Computed properties of Lu2InGaSe6 (P-6m2)

This crystal was built from Sc2InGaO6 (P-6m2; itself made from ScGaO3 by substitution) by replacing O by Se, then replacing Sc by Lu.

VASP relaxed the cell in PBEsol, with PBE PAW potentials (Ga_d, Se, In_d, Lu), a 500 eV cutoff, Gaussian smearing of 0.02 eV. A copy was also relaxed with the machine-learned potential MACE-MPA-0+D3(BJ).

Computing times, on virtual CPUs of a shared server
Method | k-points | One run
PBEsol (VASP) | 7×7×2 | 4.4 min on 1 CPU
MACE-MPA-0+D3(BJ) | n/a | under 1 s on 1 CPU
One run is the wall time to compute the 10-atom cell from scratch, at fixed geometry with those k-points, plus any analysis of its bands, orbitals and charges, which differs between methods.

A machine-learned potential finds that this structure, once disturbed, distorts and gains at least 119 meV per atom.

data_Lu2InGaSe6
_symmetry_space_group_name_H-M 'P-6m2'
_symmetry_Int_Tables_number 187
_cell_length_a 4.339
_cell_length_b 4.339
_cell_length_c 16.161
_cell_angle_alpha 90
_cell_angle_beta 90
_cell_angle_gamma 120
loop_
_atom_site_label
_atom_site_fract_x
_atom_site_fract_y
_atom_site_fract_z
Se1 0.6667 0.3333 0.327
Se2 0 0 0.5
Se3 0 0 0
Se4 0.3333 0.6667 0.1595
Lu1 0 0 0.2419
Ga1 0.3333 0.6667 0
In1 0.6667 0.3333 0.5

Lu has 6 Se at 2.84 to 2.86 Å; In has 5 Se at 2.50 to 2.80 Å; Ga has 5 Se at 2.50 to 2.58 Å.

Formation energy (eV/atom): PBEsol gives −0.981, MACE-MPA-0+D3(BJ) gives −1.068
Volume per atom (Å³): PBEsol gives 26.34, MACE-MPA-0+D3(BJ) gives 26.28
Bulk modulus (GPa): MACE-MPA-0+D3(BJ) gives 61

It has no band gap in PBEsol.

At 0 K, MACE-MPA-0+D3(BJ) finds it unstable, with imaginary vibration at the zone centre (down to 92i cm⁻¹).